Relaxed structures: La2ZrRh4Sb3

One point defect at a time was put into La2ZrRh4Sb3: Rh vacancy (site 1 of 3); La vacancy; Sb interstitial. The perfect cell has 30 atoms. Its lattice was held, and the atoms relaxed.

La2ZrRh4Sb3 (P-4m2), relaxed in PBEsol:
{"group": "P-4m2", "cell": {"a": 4.355, "c": 11.117}, "sites": [["La", "2g", 0, 0.5, 0.2597], ["Rh", "1c", 0.5, 0.5, 0.5], ["Rh", "1d", 0, 0, 0.5], ["Rh", "2g", 0, 0.5, 0.8641], ["Sb", "1b", 0.5, 0.5, 0], ["Sb", "2g", 0, 0.5, 0.6326], ["Zr", "1a", 0, 0, 0]]}

A neutral Rh vacancy (site 1 of 3) in La2ZrRh4Sb3 (P-4m2), 30-atom cell, relaxed in r2SCAN:
{"group": "C222", "cell": {"a": 6.224, "b": 18.673, "c": 11.181}, "sites": [["La", "4k", 0.25, 0.25, 0.2653], ["La", "8l", 0.2379, 0.0831, 0.7336], ["Rh", "2d", 0, 0, 0.5], ["Rh", "4h", 0, 0.1635, 0.5], ["Rh", "4h", 0, 0.327, 0.5], ["Rh", "4k", 0.25, 0.25, 0.8657], ["Rh", "8l", 0.2489, 0.0833, 0.1389], ["Sb", "2b", 0, 0.5, 0], ["Sb", "4g", 0, 0.1662, 0], ["Sb", "4k", 0.25, 0.25, 0.6329], ["Sb", "8l", 0.2314, 0.4199, 0.3763], ["Zr", "2a", 0, 0, 0], ["Zr", "4g", 0, 0.3346, 0]]}

A neutral Rh vacancy (site 1 of 3) in La2ZrRh4Sb3 (P-4m2), 30-atom cell, relaxed in PBEsol:
{"group": "C222", "cell": {"a": 6.159, "b": 18.478, "c": 11.117}, "sites": [["La", "4k", 0.25, 0.25, 0.2649], ["La", "8l", 0.2332, 0.0836, 0.7362], ["Rh", "2d", 0, 0, 0.5], ["Rh", "4h", 0, 0.1629, 0.5], ["Rh", "4h", 0, 0.3268, 0.5], ["Rh", "4k", 0.25, 0.25, 0.8653], ["Rh", "8l", 0.2485, 0.0835, 0.1404], ["Sb", "2b", 0, 0.5, 0], ["Sb", "4g", 0, 0.1661, 0], ["Sb", "4k", 0.25, 0.25, 0.6331], ["Sb", "8l", 0.225, 0.4218, 0.3777], ["Zr", "2a", 0, 0, 0], ["Zr", "4g", 0, 0.3347, 0]]}

A neutral La vacancy in La2ZrRh4Sb3 (P-4m2), 30-atom cell, relaxed in r2SCAN:
29
Lattice="4.4013 -4.4013 0 8.8026 4.4013 0 0 0 11.1805" pbc="T T T"
Zr 8.778 0.065 0.092
Zr 8.827 4.336 0.092
Rh 2.285 0.011 1.507
Rh 6.518 -0.011 1.507
Rh 11.003 0 1.503
La 4.403 -2.175 2.941
La 4.4 2.175 2.941
Sb 2.137 -0.061 4.109
Sb 11.003 0 4.091
Sb 6.666 0.061 4.109
Rh 6.602 -2.201 5.542
Rh 4.401 0 5.535
Rh 8.832 -0.01 5.588
Rh 13.175 0.01 5.588
Rh 6.596 2.228 5.606
Rh 11.009 2.173 5.606
Sb 4.41 -2.193 7.036
Sb 4.393 2.193 7.036
Sb 8.803 2.201 7.065
La 2.19 0.001 8.274
La 6.612 -0.001 8.274
La 11.003 0 8.353
Rh 4.406 -2.259 9.64
Rh 8.798 -2.143 9.64
Rh 8.803 2.201 9.68
Sb 6.602 -2.201 11.144
Zr 4.401 0 11.127
Sb 2.241 -2.216 11.178
Sb 6.562 2.216 11.178

A neutral La vacancy in La2ZrRh4Sb3 (P-4m2), 30-atom cell, relaxed in PBEsol:
29
Lattice="4.3552 -4.3552 0 8.7106 4.3554 0 0 0 11.1172" pbc="T T T"
Sb 2.214 -2.193 -0.001
Sb 6.496 2.193 -0.001
Zr 8.683 0.059 0.093
Zr 8.738 4.297 0.093
Rh 2.266 0.013 1.5
Rh 6.444 -0.013 1.5
Rh 10.888 0 1.496
La 4.364 -2.147 2.908
La 4.347 2.147 2.908
Sb 2.106 -0.066 4.079
Sb 10.888 0 4.056
Sb 6.605 0.067 4.079
Rh 6.533 -2.178 5.506
Rh 4.355 0 5.497
Rh 8.742 -0.012 5.57
Rh 13.034 0.013 5.57
Rh 10.894 2.148 5.578
Rh 6.527 2.208 5.578
Sb 4.367 -2.161 7.002
Sb 4.343 2.161 7.002
Sb 8.711 2.178 7.031
La 2.164 0 8.237
La 6.547 0 8.237
La 10.888 0 8.32
Rh 4.359 -2.241 9.582
Rh 8.707 -2.114 9.582
Rh 8.711 2.178 9.622
Zr 4.355 0 11.048
Sb 6.533 -2.178 11.081

A neutral Sb interstitial in La2ZrRh4Sb3 (P-4m2), 30-atom cell, relaxed in r2SCAN:
31
Lattice="4.4013 -4.4013 0 8.8026 4.4013 0 0 0 11.1805" pbc="T T T"
Zr 4.299 -4.299 0.02
Zr 8.501 0.134 0.29
Sb 6.392 2.388 0.301
Sb 2.218 -1.986 0.446
Rh 2.158 0.301 1.516
Rh 6.327 0.076 1.577
Rh 10.848 0.153 1.665
La 4.449 -2.151 2.941
La 8.726 -2.152 3.016
La 8.679 2.353 2.981
Sb 6.528 0.009 4.123
Sb 2.203 0.086 4.063
Sb 10.86 0.131 4.201
Rh 2.509 -2.021 5.439
Rh 4.39 -4.358 5.529
Rh 6.566 2.231 5.526
Rh 8.611 -0.316 5.551
Rh 4.422 0.067 5.614
Rh 6.536 -2.258 5.665
Sb 8.998 2.026 6.471
Sb 4.43 -2.157 7.131
Sb 4.35 2.101 7.172
La 11.152 -0.184 7.689
La 2.143 -0.075 8.187
La 6.618 -0.043 8.165
Sb 8.698 2.186 9.331
Rh 4.164 -2.105 9.711
Rh 8.762 -1.95 9.748
Rh 10.605 0.459 9.98
Sb 6.435 -2.042 11.074
Zr 4.279 0.195 11.065

A neutral Sb interstitial in La2ZrRh4Sb3 (P-4m2), 30-atom cell, relaxed in PBEsol:
31
Lattice="4.3552 -4.3552 0 8.7106 4.3554 0 0 0 11.1172" pbc="T T T"
Zr 12.977 0.083 0.033
Zr 8.399 0.165 0.321
Sb 6.324 2.365 0.287
Sb 2.166 -1.958 0.438
Rh 2.159 0.327 1.515
Rh 6.217 0.072 1.568
Rh 10.754 0.151 1.666
La 4.4 -2.135 2.908
La 8.652 -2.135 2.983
La 8.598 2.329 2.968
Sb 2.196 0.087 4.037
Sb 6.469 -0.003 4.085
Sb 10.75 0.123 4.183
Rh 2.49 -2.003 5.413
Rh 4.36 -4.309 5.49
Rh 8.528 -0.322 5.52
Rh 6.487 2.187 5.498
Rh 6.475 -2.232 5.629
Rh 4.386 0.066 5.58
Sb 8.905 2 6.453
Sb 4.393 -2.131 7.1
Sb 4.311 2.07 7.148
La 11.043 -0.176 7.631
La 2.11 -0.077 8.145
La 6.558 -0.043 8.138
Sb 8.601 2.162 9.281
Rh 4.088 -2.103 9.652
Rh 8.664 -1.886 9.686
Rh 10.497 0.422 9.93
Sb 6.352 -2.005 10.989
Zr 4.212 0.202 10.969
